Relaxed structures: YNiGa2

Films of YNiGa2 with (001) faces were cut to different thicknesses. Each has the bulk's composition, and bare surfaces. The in-plane lattice was held at the bulk's, and all atoms relaxed.

YNiGa2 (Cmcm), relaxed in r2SCAN (VASP):
{"group": "Cmcm", "cell": {"a": 4.073, "b": 10.142, "c": 6.626}, "sites": [["Ga", "8f", 0, 0.3512, 0.555], ["Ni", "4c", 0, 0.2115, 0.25], ["Y", "4c", 0, 0.0692, 0.75]]}

The (001) surface of YNiGa2 (Cmcm), 6.6 Å film, relaxed in r2SCAN (VASP):
8
Lattice="5.4647 0.0333 0 -1.5405 3.77 0 0 0 18.8631" pbc="T T F"
Ga 0.569 2.432 6.658
Y 3.279 3.54 7.578
Ni 1.939 0.792 7.767
Ga 0.613 2.45 9.212
Ga 3.312 1.353 9.651
Ni 1.986 3.011 11.096
Y 0.646 0.264 11.285
Ga 3.356 1.371 12.205

The (001) surface of YNiGa2 (Cmcm), 6.6 Å film, relaxed in PBEsol (VASP):
8
Lattice="5.3841 0 0 -1.5408 3.7706 0 0 0 18.8631" pbc="T T F"
Ga 0.501 2.405 6.654
Y 3.175 3.497 7.601
Ni 1.892 0.773 7.787
Ga 0.541 2.421 9.212
Ga 3.302 1.349 9.651
Ni 1.952 2.998 11.076
Y 0.669 0.273 11.262
Ga 3.343 1.366 12.209

The (001) surface of YNiGa2 (Cmcm), 9.9 Å film, relaxed in r2SCAN (VASP):
12
Lattice="5.4647 0.0333 0 -1.5405 3.77 0 0 0 22.1502" pbc="T T F"
Ga 0.538 2.419 6.602
Y 3.239 3.523 7.6
Ni 1.951 0.797 7.762
Ga 0.674 2.475 9.123
Ga 3.34 1.365 9.735
Y 0.641 0.262 11.075
Ni 1.98 3.009 11.075
Ga 3.34 1.365 12.415
Ga 0.674 2.475 13.027
Ni 1.951 0.797 14.388
Y 3.239 3.523 14.55
Ga 0.538 2.419 15.548

The (001) surface of YNiGa2 (Cmcm), 9.9 Å film, relaxed in PBEsol (VASP):
12
Lattice="5.3841 0 0 -1.5408 3.7706 0 0 0 22.1502" pbc="T T F"
Ga 0.444 2.382 6.627
Y 3.138 3.482 7.624
Ni 1.919 0.784 7.8
Ga 0.631 2.458 9.147
Ga 3.355 1.371 9.746
Y 0.684 0.28 11.075
Ni 1.973 3.006 11.075
Ga 3.355 1.371 12.404
Ga 0.631 2.458 13.004
Ni 1.919 0.784 14.35
Y 3.138 3.482 14.526
Ga 0.444 2.382 15.523

The (001) surface of YNiGa2 (Cmcm), 13.1 Å film, relaxed in r2SCAN (VASP):
16
Lattice="5.4647 0.0333 0 -1.5405 3.77 0 0 0 25.4373" pbc="T T F"
Ga 0.483 2.397 6.616
Y 3.206 3.51 7.543
Ni 1.919 0.784 7.781
Ga 0.664 2.471 9.137
Ga 3.315 1.355 9.719
Y 0.634 0.259 11.067
Ni 1.952 2.997 11.105
Ga 3.316 1.355 12.338
Ga 0.608 2.448 13.1
Ni 1.973 0.806 14.332
Y 3.29 3.544 14.371
Ga 0.609 2.449 15.718
Ga 3.26 1.332 16.301
Ni 2.005 3.019 17.656
Y 0.719 0.294 17.895
Ga 3.441 1.406 18.821

The (001) surface of YNiGa2 (Cmcm), 13.1 Å film, relaxed in PBEsol (VASP):
16
Lattice="5.3841 0 0 -1.5408 3.7706 0 0 0 25.4373" pbc="T T F"
Ga 0.359 2.347 6.646
Y 3.063 3.452 7.596
Ni 1.845 0.754 7.824
Ga 0.577 2.436 9.166
Ga 3.295 1.346 9.742
Y 0.641 0.262 11.079
Ni 1.911 2.981 11.106
Ga 3.287 1.343 12.353
Ga 0.557 2.428 13.085
Ni 1.933 0.79 14.331
Y 3.202 3.509 14.358
Ga 0.548 2.424 15.695
Ga 3.266 1.335 16.272
Ni 1.999 3.017 17.614
Y 0.78 0.319 17.841
Ga 3.485 1.424 18.792
